Relaxed structures: BiAlO3

In BiAlO3, one Bi atom in 8 was replaced by Y or Er. All runs used one cell of 40 atoms, in which the atoms and the lattice relaxed.

BiAlO3 (R3c), relaxed in PBEsol:
{"group": "R3c", "cell": {"a": 5.363, "c": 13.262}, "sites": [["Al", "6a", 0, 0, 0.2212], ["Bi", "6a", 0, 0, 0.4936], ["O", "18b", 0.1262, 0.3439, 0.2939]]}

Y substituting for Bi in BiAlO3 (R3c), 1 in 8, relaxed in PBEsol:
{"group": "R3", "cell": {"a": 10.695, "c": 13.173}, "sites": [["Al", "3a", 0, 0, 0.2187], ["Al", "3a", 0, 0, 0.7212], ["Al", "9b", 0.003, 0.5019, 0.7213], ["Al", "9b", 0.1668, 0.8318, 0.5549], ["Bi", "3a", 0, 0, 0.492], ["Bi", "9b", 0.001, 0.4987, 0.9919], ["Bi", "9b", 0.1668, 0.3359, 0.8238], ["O", "9b", 0.0045, 0.7867, 0.9619], ["O", "9b", 0.0047, 0.7266, 0.4617], ["O", "9b", 0.005, 0.2771, 0.9613], ["O", "9b", 0.0055, 0.2289, 0.4606], ["O", "9b", 0.054, 0.1605, 0.1276], ["O", "9b", 0.0571, 0.8947, 0.628], ["O", "9b", 0.1693, 0.0598, 0.7966], ["O", "9b", 0.1727, 0.1127, 0.2944], ["Y", "3a", 0, 0, 0.9873]]}

Y substituting for Bi in BiAlO3 (R3c), 1 in 8, relaxed in r2SCAN:
{"group": "R3", "cell": {"a": 10.708, "c": 13.249}, "sites": [["Al", "3a", 0, 0, 0.2181], ["Al", "3a", 0, 0, 0.7216], ["Al", "9b", 0.0034, 0.5021, 0.7216], ["Al", "9b", 0.1669, 0.8318, 0.5552], ["Bi", "3a", 0, 0, 0.4957], ["Bi", "9b", 0.0014, 0.4991, 0.9954], ["Bi", "9b", 0.1668, 0.3369, 0.8269], ["O", "9b", 0.0047, 0.7844, 0.961], ["O", "9b", 0.005, 0.7293, 0.4606], ["O", "9b", 0.0056, 0.2747, 0.96], ["O", "9b", 0.0059, 0.2318, 0.4592], ["O", "9b", 0.0558, 0.1607, 0.127], ["O", "9b", 0.06, 0.8979, 0.6268], ["O", "9b", 0.1696, 0.0625, 0.7957], ["O", "9b", 0.1731, 0.1109, 0.2932], ["Y", "3a", 0, 0, 0.9878]]}

Er substituting for Bi in BiAlO3 (R3c), 1 in 8, spin-polarized, relaxed in PBEsol:
{"group": "R3", "cell": {"a": 10.691, "c": 13.174}, "sites": [["Al", "3a", 0, 0, 0.2185], ["Al", "3a", 0, 0, 0.7212], ["Al", "9b", 0.0032, 0.502, 0.7211], ["Al", "9b", 0.1669, 0.8317, 0.555], ["Bi", "3a", 0, 0, 0.492], ["Bi", "9b", 0.0008, 0.4987, 0.992], ["Bi", "9b", 0.1668, 0.3357, 0.8238], ["Er", "3a", 0, 0, 0.9877], ["O", "9b", 0.0043, 0.7865, 0.9623], ["O", "9b", 0.0044, 0.7265, 0.4618], ["O", "9b", 0.005, 0.277, 0.9613], ["O", "9b", 0.0054, 0.2289, 0.4606], ["O", "9b", 0.0534, 0.1601, 0.1274], ["O", "9b", 0.0573, 0.8949, 0.628], ["O", "9b", 0.1697, 0.0602, 0.7963], ["O", "9b", 0.1728, 0.1128, 0.2943]]}
